LaCu2SiAs (I4mm)

LaCu2SiAs was derived from LaRu2SiAs (I4mm) by replacing Ru by Cu.

Method
We optimised the atoms and lattice with plane-wave r2SCAN in our DFT code, keeping the symmetry. For comparison we relaxed it with PBEsol (our DFT code).

Computing times, on virtual CPUs of a shared AMD EPYC server
Method | k-points | One run
r2SCAN (our DFT code) | 9×9×9 | 49 s on 1 CPU
PBEsol (our DFT code) | 9×9×9 | 35 s on 1 CPU
r2SCAN+SOC (our DFT code) | 9×9×9 | 1.8 min on 1 CPU
HSE06 (our DFT code) | 7×7×7 | 65 s on 4 CPUs
One run is the wall time to compute the 5-atom cell from scratch, at fixed geometry with those k-points, plus any analysis of its bands, orbitals and charges, which differs between methods.

The plasma energy is the unscreened one, from the bands' slopes on the Fermi surface, which was sampled on a fine grid of its own, and not on the k-mesh. It is not the plasmon's energy, which is shifted by transitions between bands. Among metals that have been measured, Drude fits to optical data mostly come within 10% of such values for simple and noble metals. They are up to about 40% lower for transition metals and their compounds, and lower still for strongly correlated ones. The mean over directions is a root mean square. The product ρλ of resistivity and mean free path follows from the Fermi surface alone, which was sampled on a fine grid of its own, and not on the k-mesh. It assumes one mean free path λ for all electrons, and gives neither ρ nor λ by itself. The smaller it is, the less resistivity a thin film's or wire's surfaces add. As a guide to real films it is rough: among metals that have been measured, fits to resistivity against thickness match it for some, and are larger for most, at times tenfold. The mean over directions is a harmonic one, and can be far from the value in any one direction: here the values in the basal plane and along c differ by a factor of up to 1.6.

Structure
The crystal is tetragonal (I4mm). Its primitive cell in fractional coordinates:
a, b, c = 4.214, 4.214, 5.807 Å; α, β, γ = 111.28°, 68.72°, 90°
Si 0.635 0.365 0.73
As 0.3883 0.6117 0.2234
Cu 0.7418 0.7582 0.5165
Cu 0.2418 0.2582 0.5165
La 0.9988 0.0012 0.0024

Properties
Method | Formation energy (eV/atom) | Volume per atom (Å³) | Drude plasma energy (mean over directions), in eV | Resistivity times mean free path, ρλ (mean over directions), in 10⁻¹⁶ Ω m²
r2SCAN | −0.682 | 17.71 | 3.03 | 31.9
PBEsol | −0.653 | 17.14 | 3.28 | 24.1

It has no band gap in r2SCAN. It has none in HSE06 either. Local-orbital BLYP in the program SIESTA disagrees on the volume per atom, giving 19.23 Å³.

Stability
At 0 K, PBEsol finds it unstable, with imaginary vibration at the zone centre (down to 43i cm⁻¹).